Crystal record: MnNbS4 (Amm2)

MnNbS4 was derived from FeNbS4 (P-6m2; itself made from MoS2 by substitution) by replacing Fe by Mn.

Method
rev-vdW-DF2: plane-wave DFT (VASP), gave the structure
LDA: plane-wave DFT (GPAW), at the rev-vdW-DF2 geometry

Computing times, on virtual CPUs of a shared server
Method | k-points | One run
rev-vdW-DF2 (VASP) | 9×5×3 | not given
LDA (GPAW) | 9×5×3 | 4 min on 4 CPUs
One run is the wall time to compute the 12-atom cell from scratch, at fixed geometry with those k-points, plus any analysis of its bands, orbitals and charges, which differs between methods.

The relaxed crystal lies within 0.1 Å of the higher symmetry P-6m2. In a test of crystals so near a higher symmetry, about one in twenty had stopped over 1 meV per atom short of its minimum. The density of states is a broadened average over interpolated bands, and can be 20% or more from the value at the Fermi level itself. The formation energy's elemental references include antiferromagnetic fcc Mn and the S8 molecule. Bulk MnNbS4 was computed with one antiparallel order, which can lower its symmetry. At its relaxed geometry under PBE+D3(BJ), the parallel order ends about 185 meV per magnetic atom higher, and no other order was tried. The k-mesh alone can make changes of about 3% in the density of states, so its trend here is hardly resolved.

Structure
The crystal is orthorhombic (Amm2). Its 12-atom cell in extended XYZ format, in Å:
12
Lattice="-3.2925 0 0 0 -5.5898 0 0 0 11.7508" pbc="T T T"
S -1.646 -0.922 4.289
S 0 -1.879 1.377
S -1.646 -0.922 7.462
S 0 -1.879 10.374
S 0 -3.717 4.289
S -1.646 -4.674 1.377
S 0 -3.717 7.462
S -1.646 -4.674 10.374
Mn -1.646 -0.941 0
Mn 0 -3.735 0
Nb 0 -1.841 5.875
Nb -1.646 -4.636 5.875

Properties
Property | rev-vdW-DF2 | LDA
Formation energy (eV/atom) | −0.906 | n/a
Volume per atom (Å³) | 18.02 | n/a
Density of states within 0.4 eV of E_F (states/eV per atom) | 0.50 | 0.57

It has no band gap in rev-vdW-DF2, and the states at the Fermi level are mainly Nb d, S p and Mn d.